Relaxed structures: PbSb

In PbSb, every Sb atom was replaced by P or Sn. Each began in the structure of PbSb, and the atoms and the lattice relaxed within its symmetry.

PbSb (P4/mmm), unstable to distortion according to a learned potential, relaxed in r2SCAN (VASP):
{"group": "P4/mmm", "cell": {"a": 3.129, "c": 6.411}, "sites": [["Pb", "1b", 0, 0, 0.5], ["Sb", "1a", 0, 0, 0]]}

PbSb (P4/mmm), unstable to distortion according to a learned potential, relaxed in r2SCAN+D3(BJ) (VASP):
{"group": "P4/mmm", "cell": {"a": 3.104, "c": 6.366}, "sites": [["Pb", "1b", 0, 0, 0.5], ["Sb", "1a", 0, 0, 0]]}

PbSb (P4/mmm), unstable to distortion according to a learned potential, relaxed in optB88-vdW (CP2K):
{"group": "P4/mmm", "cell": {"a": 3.198, "c": 6.535}, "sites": [["Pb", "1b", 0, 0, 0.5], ["Sb", "1a", 0, 0, 0]]}

PbP (P4/mmm), unstable to distortion according to a learned potential, relaxed in r2SCAN (VASP):
{"group": "P4/mmm", "cell": {"a": 2.954, "c": 5.745}, "sites": [["P", "1a", 0, 0, 0], ["Pb", "1b", 0, 0, 0.5]]}

PbP (P4/mmm), unstable to distortion according to a learned potential, relaxed in PBEsol (VASP):
{"group": "P4/mmm", "cell": {"a": 2.922, "c": 5.693}, "sites": [["P", "1a", 0, 0, 0], ["Pb", "1b", 0, 0, 0.5]]}

PbP (P4/mmm), unstable to distortion according to a learned potential, relaxed in r2SCAN+D3(BJ) (VASP):
{"group": "P4/mmm", "cell": {"a": 2.926, "c": 5.725}, "sites": [["P", "1a", 0, 0, 0], ["Pb", "1b", 0, 0, 0.5]]}

PbP (P4/mmm), unstable to distortion according to a learned potential, relaxed in optB88-vdW (CP2K):
{"group": "P4/mmm", "cell": {"a": 2.998, "c": 5.845}, "sites": [["P", "1a", 0, 0, 0], ["Pb", "1b", 0, 0, 0.5]]}

PbSn (P4/mmm), unstable to distortion according to a learned potential, relaxed in r2SCAN (VASP):
{"group": "P4/mmm", "cell": {"a": 3.158, "c": 6.212}, "sites": [["Pb", "1b", 0, 0, 0.5], ["Sn", "1a", 0, 0, 0]]}

PbSn (P4/mmm), unstable to distortion according to a learned potential, relaxed in PBEsol (VASP):
{"group": "P4/mmm", "cell": {"a": 3.124, "c": 6.179}, "sites": [["Pb", "1b", 0, 0, 0.5], ["Sn", "1a", 0, 0, 0]]}

PbSn (P4/mmm), unstable to distortion according to a learned potential, relaxed in r2SCAN+D3(BJ) (VASP):
{"group": "P4/mmm", "cell": {"a": 3.132, "c": 6.161}, "sites": [["Pb", "1b", 0, 0, 0.5], ["Sn", "1a", 0, 0, 0]]}

PbSn (P4/mmm), unstable to distortion according to a learned potential, relaxed in optB88-vdW (CP2K):
{"group": "P4/mmm", "cell": {"a": 3.232, "c": 6.39}, "sites": [["Pb", "1b", 0, 0, 0.5], ["Sn", "1a", 0, 0, 0]]}
